Cubic MgHf3N4 from first principles

The starting structure is a calculated one from the Alexandria database (agm006026109).

PBEsol: plane-wave DFT, gave the structure
PET-MAD-S 1.6: machine-learned potential, relaxed for itself

Computing times, on virtual CPUs of a shared AMD EPYC server
Method | k-points | One run
PBEsol | 8×8×8 | 15 s on 1 CPU
r2SCAN | 8×8×8 | 27 s on 1 CPU
HSE06 | 7×7×7 | 39 s on 4 CPUs
PET-MAD-S 1.6 | n/a | under 1 s on 1 CPU
One run is the wall time to compute the 8-atom cell from scratch, at fixed geometry with those k-points, plus any analysis of its bands, orbitals and charges, which differs between methods.

The resistivity is only the part that phonons cause in a perfect, ordered crystal, by the Boltzmann equation with harmonic phonons and no thermal expansion. In tests, half of 74 compounds measured 1.1 to 2 times r2SCAN's value, or 1.2 to 2.1 times PBEsol's, in part from their defects. A quarter measured more, carbides often several times as much, and a few about a third less than was computed. Spin-orbit coupling is left out, and can matter with Hf: in tests with Ta, W, Re, Ir and Pt, leaving it out put the resistivity 4 to 36% low.

The crystal is cubic (Pm-3m). Its primitive cell in extended XYZ format, in Å:
8
Lattice="4.4665 0 0 0 4.4665 0 0 0 4.4665" pbc="T T T"
N 2.233 2.233 2.233
N 2.233 0 0
N 0 2.233 0
N 0 0 2.233
Mg 0 0 0
Hf 0 2.233 2.233
Hf 2.233 0 2.233
Hf 2.233 2.233 0

At 0 K, PBEsol finds no imaginary vibration in a supercell of 216 atoms, though r2SCAN in a DFT program finds an imaginary vibration in a supercell of 216 atoms, which may only come from too few k-points.

Property | Method and value
Formation energy (eV/atom) | PBEsol gives −1.766, PET-MAD-S 1.6 gives −1.828
Volume per atom (Å³) | PBEsol gives 11.14, PET-MAD-S 1.6 gives 11.29
Resistivity from phonons at 300 K (mean over directions), in μΩ cm | PBEsol gives 13.3
Bulk modulus (GPa) | PBEsol gives 259, PET-MAD-S 1.6 gives 244

It has no band gap in PBEsol, and the states at the Fermi level are mainly Hf d. It has none in HSE06 either.